Relaxed structures: SnGe2As4

In SnGe2As4, one Ge atom in 8 was replaced by Ga or In. All runs used one cell of 28 atoms, in which the atoms and the lattice relaxed.

Ga substituting for Ge in SnGe2As4 (P-42m), 1 in 8, relaxed in r2SCAN:
{"group": "I222", "cell": {"a": 11.008, "b": 11.087, "c": 11.435}, "sites": [["As", "8k", 0.1427, 0.3939, 0.1317], ["As", "8k", 0.1446, 0.1057, 0.8696], ["As", "8k", 0.1447, 0.3911, 0.6304], ["As", "8k", 0.145, 0.1046, 0.3682], ["Ga", "2b", 0, 0.5, 0.5], ["Ge", "2a", 0, 0, 0], ["Ge", "2c", 0, 0, 0.5], ["Ge", "2d", 0, 0.5, 0], ["Ge", "8k", 0.2497, 0.2508, 0.0007], ["Sn", "8k", 0.0013, 0.2493, 0.749]]}

Ga substituting for Ge in SnGe2As4 (P-42m), 1 in 8, relaxed in PBEsol:
{"group": "I222", "cell": {"a": 10.931, "b": 10.996, "c": 11.272}, "sites": [["As", "8k", 0.1457, 0.3967, 0.1346], ["As", "8k", 0.1472, 0.3939, 0.6333], ["As", "8k", 0.1476, 0.1021, 0.3653], ["As", "8k", 0.1478, 0.1026, 0.8667], ["Ga", "2b", 0, 0.5, 0.5], ["Ge", "2a", 0, 0, 0], ["Ge", "2c", 0, 0, 0.5], ["Ge", "2d", 0, 0.5, 0], ["Ge", "8k", 0.2499, 0.2508, 0.0005], ["Sn", "8k", 0.0012, 0.2491, 0.7493]]}

Ga substituting for Ge in SnGe2As4 (P-42m), 1 in 8, relaxed in r2SCAN+rVV10:
{"group": "I222", "cell": {"a": 10.947, "b": 11.034, "c": 11.36}, "sites": [["As", "8k", 0.1436, 0.3947, 0.1324], ["As", "8k", 0.1451, 0.3917, 0.6312], ["As", "8k", 0.1455, 0.1043, 0.3674], ["As", "8k", 0.1455, 0.1049, 0.8688], ["Ga", "2b", 0, 0.5, 0.5], ["Ge", "2a", 0, 0, 0], ["Ge", "2c", 0, 0, 0.5], ["Ge", "2d", 0, 0.5, 0], ["Ge", "8k", 0.2499, 0.2508, 0.0007], ["Sn", "8k", 0.0013, 0.2493, 0.7494]]}

In substituting for Ge in SnGe2As4 (P-42m), 1 in 8, relaxed in r2SCAN:
{"group": "I222", "cell": {"a": 11.063, "b": 11.217, "c": 11.417}, "sites": [["As", "8k", 0.1402, 0.3944, 0.1325], ["As", "8k", 0.1445, 0.1066, 0.8718], ["As", "8k", 0.145, 0.1048, 0.3686], ["As", "8k", 0.1533, 0.383, 0.6381], ["Ge", "2a", 0, 0, 0], ["Ge", "2c", 0, 0, 0.5], ["Ge", "2d", 0, 0.5, 0], ["Ge", "8k", 0.2473, 0.2538, 0.0017], ["In", "2b", 0, 0.5, 0.5], ["Sn", "8k", 0.0015, 0.2468, 0.7502]]}

In substituting for Ge in SnGe2As4 (P-42m), 1 in 8, relaxed in PBEsol:
{"group": "I222", "cell": {"a": 10.98, "b": 11.087, "c": 11.281}, "sites": [["As", "8k", 0.1433, 0.3973, 0.1351], ["As", "8k", 0.1473, 0.1034, 0.8689], ["As", "8k", 0.1476, 0.1025, 0.3659], ["As", "8k", 0.1563, 0.3873, 0.6413], ["Ge", "2a", 0, 0, 0], ["Ge", "2c", 0, 0, 0.5], ["Ge", "2d", 0, 0.5, 0], ["Ge", "8k", 0.2476, 0.2531, 0.0016], ["In", "2b", 0, 0.5, 0.5], ["Sn", "8k", 0.0014, 0.2473, 0.7501]]}

In substituting for Ge in SnGe2As4 (P-42m), 1 in 8, relaxed in r2SCAN+rVV10:
{"group": "I222", "cell": {"a": 11.013, "b": 11.145, "c": 11.34}, "sites": [["As", "8k", 0.1409, 0.3952, 0.1333], ["As", "8k", 0.1453, 0.1057, 0.871], ["As", "8k", 0.1454, 0.1042, 0.3679], ["As", "8k", 0.1541, 0.3842, 0.639], ["Ge", "2a", 0, 0, 0], ["Ge", "2c", 0, 0, 0.5], ["Ge", "2d", 0, 0.5, 0], ["Ge", "8k", 0.2474, 0.2536, 0.0018], ["In", "2b", 0, 0.5, 0.5], ["Sn", "8k", 0.0015, 0.247, 0.7501]]}
